Relaxed structures: Sc4Ru3Si

One point defect at a time was put into Sc4Ru3Si: Ru-on-Si antisite; O interstitial. The perfect cell has 32 atoms. Its lattice was held, and the atoms relaxed.

Sc4Ru3Si (P4/mmm), relaxed in PBEsol:
{"group": "P4/mmm", "cell": {"a": 3.235, "c": 12.35}, "sites": [["Ru", "1c", 0.5, 0.5, 0], ["Ru", "2h", 0.5, 0.5, 0.2578], ["Sc", "2g", 0, 0, 0.1241], ["Sc", "2g", 0, 0, 0.3708], ["Si", "1d", 0.5, 0.5, 0.5]]}

Sc4Ru3Si (P4/mmm), relaxed in r2SCAN+D3(BJ)-ATM:
{"group": "P4/mmm", "cell": {"a": 3.251, "c": 12.439}, "sites": [["Ru", "1c", 0.5, 0.5, 0], ["Ru", "2h", 0.5, 0.5, 0.2577], ["Sc", "2g", 0, 0, 0.1241], ["Sc", "2g", 0, 0, 0.3705], ["Si", "1d", 0.5, 0.5, 0.5]]}

A neutral Ru-on-Si antisite in Sc4Ru3Si (P4/mmm), 32-atom cell, relaxed in r2SCAN:
{"group": "I4/mmm", "cell": {"a": 6.523, "c": 24.971}, "sites": [["Ru", "2b", 0, 0, 0.5], ["Ru", "4d", 0, 0.5, 0.25], ["Ru", "4e", 0, 0, 0.1208], ["Ru", "4e", 0, 0, 0.2491], ["Ru", "4e", 0, 0, 0.375], ["Ru", "8g", 0, 0.5, 0.1221], ["Sc", "16m", 0.2461, 0.2461, 0.4347], ["Sc", "16m", 0.2497, 0.2497, 0.1882], ["Si", "2a", 0, 0, 0], ["Si", "4c", 0, 0.5, 0]]}

A neutral Ru-on-Si antisite in Sc4Ru3Si (P4/mmm), 32-atom cell, relaxed in PBEsol:
{"group": "I4/mmm", "cell": {"a": 6.47, "c": 24.7}, "sites": [["Ru", "2b", 0, 0, 0.5], ["Ru", "4d", 0, 0.5, 0.25], ["Ru", "4e", 0, 0, 0.1207], ["Ru", "4e", 0, 0, 0.2491], ["Ru", "4e", 0, 0, 0.3749], ["Ru", "8g", 0, 0.5, 0.122], ["Sc", "16m", 0.2463, 0.2463, 0.435], ["Sc", "16m", 0.2496, 0.2496, 0.1881], ["Si", "2a", 0, 0, 0], ["Si", "4c", 0, 0.5, 0]]}

A neutral Ru-on-Si antisite in Sc4Ru3Si (P4/mmm), 32-atom cell, relaxed in r2SCAN+D3(BJ)-ATM:
{"group": "I4/mmm", "cell": {"a": 6.502, "c": 24.879}, "sites": [["Ru", "2b", 0, 0, 0.5], ["Ru", "4d", 0, 0.5, 0.25], ["Ru", "4e", 0, 0, 0.1208], ["Ru", "4e", 0, 0, 0.2491], ["Ru", "4e", 0, 0, 0.375], ["Ru", "8g", 0, 0.5, 0.1221], ["Sc", "16m", 0.2463, 0.2463, 0.4348], ["Sc", "16m", 0.2497, 0.2497, 0.1882], ["Si", "2a", 0, 0, 0], ["Si", "4c", 0, 0.5, 0]]}

A neutral O interstitial in Sc4Ru3Si (P4/mmm), 32-atom cell, relaxed in r2SCAN:
{"group": "I4mm", "cell": {"a": 6.523, "c": 24.971}, "sites": [["O", "2a", 0, 0, 0.3107], ["Ru", "2a", 0, 0, 0.1137], ["Ru", "2a", 0, 0, 0.2295], ["Ru", "2a", 0, 0, 0.3899], ["Ru", "2a", 0, 0, 0.6172], ["Ru", "2a", 0, 0, 0.7466], ["Ru", "2a", 0, 0, 0.8718], ["Ru", "4b", 0, 0.5, 0.1159], ["Ru", "4b", 0, 0.5, 0.2441], ["Ru", "4b", 0, 0.5, 0.3764], ["Sc", "8c", 0.2436, 0.2436, 0.9327], ["Sc", "8c", 0.245, 0.245, 0.3075], ["Sc", "8c", 0.246, 0.246, 0.6821], ["Sc", "8c", 0.248, 0.248, 0.5604], ["Si", "2a", 0, 0, 0.0008], ["Si", "2a", 0, 0, 0.4925], ["Si", "4b", 0, 0.5, 0.4971]]}

A neutral O interstitial in Sc4Ru3Si (P4/mmm), 32-atom cell, relaxed in PBEsol:
{"group": "I4mm", "cell": {"a": 6.47, "c": 24.7}, "sites": [["O", "2a", 0, 0, 0.3103], ["Ru", "2a", 0, 0, 0.1138], ["Ru", "2a", 0, 0, 0.2292], ["Ru", "2a", 0, 0, 0.3898], ["Ru", "2a", 0, 0, 0.6171], ["Ru", "2a", 0, 0, 0.7467], ["Ru", "2a", 0, 0, 0.8717], ["Ru", "4b", 0, 0.5, 0.1159], ["Ru", "4b", 0, 0.5, 0.2442], ["Ru", "4b", 0, 0.5, 0.3763], ["Sc", "8c", 0.2435, 0.2435, 0.933], ["Sc", "8c", 0.2451, 0.2451, 0.3076], ["Sc", "8c", 0.2456, 0.2456, 0.6821], ["Sc", "8c", 0.248, 0.248, 0.5602], ["Si", "2a", 0, 0, 0.0009], ["Si", "2a", 0, 0, 0.4928], ["Si", "4b", 0, 0.5, 0.4971]]}

A neutral O interstitial in Sc4Ru3Si (P4/mmm), 32-atom cell, relaxed in r2SCAN+D3(BJ)-ATM:
{"group": "I4mm", "cell": {"a": 6.502, "c": 24.879}, "sites": [["O", "2a", 0, 0, 0.3106], ["Ru", "2a", 0, 0, 0.1137], ["Ru", "2a", 0, 0, 0.2294], ["Ru", "2a", 0, 0, 0.39], ["Ru", "2a", 0, 0, 0.6171], ["Ru", "2a", 0, 0, 0.7466], ["Ru", "2a", 0, 0, 0.8719], ["Ru", "4b", 0, 0.5, 0.1158], ["Ru", "4b", 0, 0.5, 0.2441], ["Ru", "4b", 0, 0.5, 0.3764], ["Sc", "8c", 0.2436, 0.2436, 0.9329], ["Sc", "8c", 0.2451, 0.2451, 0.3076], ["Sc", "8c", 0.2459, 0.2459, 0.6821], ["Sc", "8c", 0.248, 0.248, 0.5603], ["Si", "2a", 0, 0, 0.0007], ["Si", "2a", 0, 0, 0.4926], ["Si", "4b", 0, 0.5, 0.4971]]}
